Relaxed structures: Y4SbBi3

One point defect at a time was put into Y4SbBi3: Y vacancy (next to 4 Bi and 2 Sb); Sb vacancy; Bi vacancy (site 1 of 3). The perfect cell has 32 atoms. Its lattice was held, and the atoms relaxed.

Y4SbBi3 (P2/c), relaxed in r2SCAN+D3(BJ)-ATM:
{"group": "P2/c", "cell": {"a": 7.675, "b": 8.861, "c": 7.674, "beta": 109.43}, "sites": [["Bi", "2e", 0, 0.1251, 0.25], ["Bi", "2e", 0, 0.3752, 0.75], ["Bi", "2f", 0.5, 0.1252, 0.75], ["Sb", "2f", 0.5, 0.3752, 0.25], ["Y", "4g", 0.2513, 0.1272, 0.0022], ["Y", "4g", 0.2538, 0.3771, 0.4996]]}

A neutral Y vacancy (next to 4 Bi and 2 Sb) in Y4SbBi3 (P2/c), 32-atom cell, relaxed in r2SCAN:
31
Lattice="5.14 0 7.2694 -2.5681 8.9029 7.2663 -2.5681 -8.9029 7.2663" pbc="T T T"
Bi -0.636 1.154 1.838
Y 0.644 -1.106 3.651
Bi -1.923 -5.564 5.445
Bi 1.892 1.169 5.415
Bi -1.882 3.335 5.411
Y 3.196 -1.113 7.242
Y -0.584 5.536 7.23
Y -0.629 -3.383 7.304
Y -0.62 1.139 7.253
Sb 0.669 -5.566 9.062
Bi -3.184 -3.409 9.131
Bi 0.641 -1.115 9.085
Bi -3.206 1.112 9.089
Sb 0.636 3.339 9.086
Y 1.84 -3.382 10.916
Y -1.919 -1.179 10.926
Y 1.948 1.137 10.876
Y -1.892 3.361 10.897
Y 1.927 5.534 10.896
Sb -0.636 -3.331 12.739
Bi 3.212 -1.127 12.721
Bi -0.637 1.106 12.72
Sb -0.64 5.567 12.715
Y 0.602 -5.536 14.527
Y 0.648 -1.154 14.537
Y 0.622 3.357 14.528
Y -3.222 1.153 14.587
Bi 1.925 5.57 16.346
Bi -1.929 -1.115 16.354
Y -0.693 1.155 18.153
Bi 0.641 -1.101 19.987

A neutral Y vacancy (next to 4 Bi and 2 Sb) in Y4SbBi3 (P2/c), 32-atom cell, relaxed in PBEsol:
31
Lattice="5.0691 0 7.1687 -2.5342 8.7861 7.1667 -2.5342 -8.7861 7.1667" pbc="T T T"
Bi -0.604 1.178 1.847
Y 0.636 -1.103 3.602
Bi 1.835 1.198 5.302
Bi -1.824 3.291 5.313
Bi -1.897 -5.492 5.37
Y 3.148 -1.066 7.137
Y -0.581 5.465 7.141
Y -0.614 -3.337 7.196
Y -0.617 1.123 7.164
Sb 0.639 -5.494 8.95
Bi -3.118 -3.409 9.041
Bi 0.633 -1.101 8.958
Sb 0.626 3.295 8.962
Y 1.908 1.121 10.726
Y -1.864 3.32 10.748
Y 1.887 5.462 10.748
Y 1.819 -3.336 10.764
Y -1.894 -1.157 10.776
Sb -0.651 -3.321 12.538
Bi 3.165 -1.112 12.546
Sb -0.628 5.502 12.548
Bi -0.624 1.082 12.555
Y 0.589 -5.464 14.327
Y 0.639 -1.172 14.341
Y 0.613 3.315 14.325
Y -3.176 1.135 14.379
Bi -1.902 -1.1 16.127
Bi 1.899 1.091 16.128
Bi 1.888 5.506 16.112
Y -0.68 1.138 17.903
Bi 0.628 -1.086 19.713

A neutral Y vacancy (next to 4 Bi and 2 Sb) in Y4SbBi3 (P2/c), 32-atom cell, relaxed in r2SCAN+D3(BJ)-ATM:
31
Lattice="5.1183 0 7.239 -2.5564 8.8614 7.2353 -2.5564 -8.8614 7.2353" pbc="T T T"
Bi -0.626 1.16 1.841
Y 0.641 -1.102 3.636
Bi -1.914 -5.539 5.421
Bi 1.876 1.176 5.381
Bi -1.865 3.319 5.382
Y 3.182 -1.097 7.211
Y -0.619 1.134 7.224
Y -0.584 5.51 7.201
Y -0.624 -3.367 7.271
Sb 0.661 -5.54 9.028
Bi 0.639 -1.109 9.045
Bi -3.193 1.104 9.049
Sb 0.633 3.324 9.048
Bi -3.163 -3.405 9.101
Y 1.938 1.131 10.832
Y 1.835 -3.366 10.868
Y -1.909 -1.173 10.879
Y -1.883 3.345 10.851
Y 1.918 5.509 10.851
Sb -0.638 -3.326 12.677
Bi 3.199 -1.123 12.667
Bi -0.632 1.098 12.668
Sb -0.635 5.544 12.663
Y 0.601 -5.512 14.466
Y 0.647 -1.158 14.476
Y -3.205 1.147 14.523
Y 0.621 3.341 14.466
Bi -1.918 -1.111 16.284
Bi 1.916 5.547 16.275
Y -0.687 1.149 18.076
Bi 0.64 -1.095 19.903

A neutral Sb vacancy in Y4SbBi3 (P2/c), 32-atom cell, relaxed in r2SCAN:
31
Lattice="5.14 0 7.2694 -2.5681 8.9029 7.2663 -2.5681 -8.9029 7.2663" pbc="T T T"
Bi -0.621 1.127 1.819
Y 0.654 -1.124 3.644
Bi -1.926 -5.564 5.45
Bi -1.926 -1.121 5.45
Bi 1.933 1.126 5.432
Bi -1.926 3.34 5.45
Y -0.628 -3.326 7.231
Y 3.2 -1.142 7.257
Y -0.63 1.134 7.294
Y -0.603 5.543 7.275
Bi -3.188 -3.351 9.083
Bi 0.644 -1.135 9.084
Sb 0.644 3.34 9.084
Y -1.934 -5.543 10.928
Y 1.916 -3.326 10.938
Y -1.912 -1.142 10.912
Y 1.917 1.134 10.875
Y -1.896 3.358 10.899
Y 1.891 5.543 10.893
Sb -0.636 -3.35 12.702
Bi -4.494 -1.11 12.716
Bi -0.646 1.126 12.736
Sb -0.645 5.553 12.734
Y 0.615 -5.544 14.536
Y 0.634 -1.124 14.525
Y -3.227 1.097 14.517
Y 0.654 3.36 14.507
Bi -1.924 -1.093 16.351
Bi 1.909 1.127 16.35
Bi 1.907 5.552 16.352
Y -0.621 1.097 18.185

A neutral Sb vacancy in Y4SbBi3 (P2/c), 32-atom cell, relaxed in PBEsol:
31
Lattice="5.0691 0 7.1687 -2.5342 8.7861 7.1667 -2.5342 -8.7861 7.1667" pbc="T T T"
Bi -0.618 1.11 1.793
Y 0.645 -1.109 3.596
Bi -1.901 -5.491 5.375
Bi -1.901 -1.115 5.375
Bi 1.906 1.109 5.361
Bi -1.901 3.296 5.375
Y -0.61 -3.295 7.14
Y 3.155 -1.131 7.154
Y -0.621 1.12 7.193
Y -0.595 5.47 7.174
Bi -3.15 -3.305 8.957
Bi 0.634 -1.117 8.959
Sb 0.634 3.296 8.959
Y 1.889 1.12 10.726
Y -1.867 3.317 10.748
Y 1.863 5.47 10.745
Y -1.899 -5.468 10.773
Y 1.878 -3.295 10.778
Y -1.887 -1.131 10.765
Sb -0.63 -3.304 12.532
Bi -4.435 -1.085 12.542
Bi -0.638 1.109 12.557
Sb -0.636 5.482 12.554
Y 0.6 -5.47 14.337
Y 0.623 -1.109 14.323
Y -3.177 1.096 14.329
Y 0.632 3.318 14.313
Bi -1.9 -1.083 16.126
Bi 1.886 1.11 16.126
Bi 1.883 5.481 16.128
Y -0.623 1.096 17.923

A neutral Sb vacancy in Y4SbBi3 (P2/c), 32-atom cell, relaxed in r2SCAN+D3(BJ)-ATM:
31
Lattice="5.1183 0 7.239 -2.5564 8.8614 7.2353 -2.5564 -8.8614 7.2353" pbc="T T T"
Bi -0.619 1.121 1.811
Y 0.651 -1.12 3.629
Bi -1.917 -5.538 5.426
Bi -1.917 -1.121 5.426
Bi 1.925 1.12 5.41
Bi -1.917 3.325 5.426
Y -0.621 -3.318 7.207
Y 3.188 -1.135 7.226
Y -0.602 5.518 7.243
Y -0.627 1.128 7.261
Bi -3.173 -3.335 9.044
Bi 0.642 -1.129 9.046
Sb 0.642 3.325 9.046
Y 1.911 1.128 10.831
Y 1.885 5.518 10.849
Y -1.919 -5.518 10.877
Y 1.905 -3.318 10.885
Y -1.904 -1.135 10.866
Y -1.886 3.343 10.852
Sb -0.632 -3.334 12.648
Bi -4.474 -1.099 12.662
Bi -0.641 1.12 12.682
Sb -0.64 5.527 12.679
Y 0.613 -5.519 14.475
Y 0.633 -1.12 14.463
Y -3.207 1.099 14.461
Y 0.646 3.344 14.45
Bi -1.915 -1.089 16.281
Bi 1.903 1.121 16.281
Bi 1.901 5.526 16.283
Y -0.622 1.099 18.101

A neutral Bi vacancy (site 1 of 3) in Y4SbBi3 (P2/c), 32-atom cell, relaxed in r2SCAN:
31
Lattice="5.14 0 7.2694 -2.5681 8.9029 7.2663 -2.5681 -8.9029 7.2663" pbc="T T T"
Y 0.665 -1.158 3.674
Bi -1.918 3.328 5.427
Bi -1.934 -5.575 5.473
Bi 1.928 1.114 5.451
Y 3.191 -1.158 7.229
Y -0.616 -3.366 7.269
Y -0.633 1.133 7.281
Y -0.617 5.553 7.267
Sb 0.625 -5.572 9.083
Bi -3.21 -3.361 9.083
Bi 0.665 -1.103 9.085
Bi -3.21 1.114 9.083
Sb 0.663 3.331 9.085
Bi -3.21 5.585 9.083
Y -1.877 -5.524 10.917
Y 1.905 -3.35 10.902
Y -1.925 -1.131 10.91
Y 1.905 1.134 10.896
Y -1.899 3.356 10.89
Y 1.904 5.537 10.9
Sb -0.64 -3.356 12.718
Bi -4.5 -1.1 12.738
Bi 3.22 -1.1 12.697
Bi -0.64 1.115 12.718
Sb -0.64 5.576 12.718
Y 0.596 -5.524 14.518
Y 0.645 -1.131 14.525
Y -3.185 1.134 14.539
Y 0.619 3.356 14.545
Bi -1.945 -1.103 16.35
Y -0.647 1.133 18.154

A neutral Bi vacancy (site 1 of 3) in Y4SbBi3 (P2/c), 32-atom cell, relaxed in PBEsol:
31
Lattice="5.0691 0 7.1687 -2.5342 8.7861 7.1667 -2.5342 -8.7861 7.1667" pbc="T T T"
Y 0.651 -1.137 3.618
Bi 1.901 1.099 5.376
Bi -1.893 3.285 5.356
Y 3.151 -1.137 7.134
Y -0.605 -3.327 7.169
Y -0.624 1.121 7.184
Y -0.606 5.481 7.166
Sb 0.621 -5.497 8.959
Bi -3.168 -3.313 8.958
Bi 0.65 -1.09 8.959
Bi -3.168 1.099 8.958
Sb 0.647 3.289 8.96
Bi -3.168 5.508 8.958
Y 1.882 1.122 10.738
Y -1.871 3.315 10.742
Y 1.873 5.46 10.75
Y -1.853 -5.457 10.76
Y 1.874 -3.306 10.753
Y -1.898 -1.12 10.763
Sb -0.633 -3.318 12.543
Bi 3.173 -1.086 12.526
Bi -0.633 1.1 12.543
Sb -0.633 5.509 12.543
Bi 3.161 -5.502 12.563
Bi -4.44 -1.086 12.559
Y 0.586 -5.457 14.325
Y 0.631 -1.12 14.322
Y -3.148 1.122 14.348
Y 0.605 3.315 14.343
Bi -1.916 -1.09 16.126
Y -0.642 1.121 17.901

A neutral Bi vacancy (site 1 of 3) in Y4SbBi3 (P2/c), 32-atom cell, relaxed in r2SCAN+D3(BJ)-ATM:
31
Lattice="5.1183 0 7.239 -2.5564 8.8614 7.2353 -2.5564 -8.8614 7.2353" pbc="T T T"
Y 0.658 -1.145 3.652
Bi -1.925 -5.549 5.449
Bi 1.92 1.109 5.428
Bi -1.91 3.312 5.404
Y -0.612 -3.349 7.238
Y 3.182 -1.145 7.204
Y -0.613 5.526 7.236
Y -0.63 1.128 7.251
Sb 0.624 -5.546 9.045
Bi -3.195 -3.345 9.044
Bi 0.662 -1.098 9.047
Bi -3.195 1.108 9.044
Sb 0.66 3.315 9.047
Bi -3.195 5.558 9.044
Y 1.903 1.129 10.845
Y -1.89 3.341 10.846
Y -1.872 -5.505 10.865
Y 1.897 -3.335 10.856
Y -1.915 -1.127 10.865
Y 1.896 5.512 10.854
Bi 3.206 -1.095 12.644
Sb -0.636 -3.345 12.664
Bi -4.479 -1.095 12.684
Bi -0.636 1.11 12.664
Sb -0.636 5.555 12.664
Y 0.599 -5.505 14.462
Y 0.642 -1.127 14.462
Y -3.176 1.129 14.482
Y 0.617 3.341 14.482
Bi -1.935 -1.098 16.28
Y -0.643 1.128 18.076
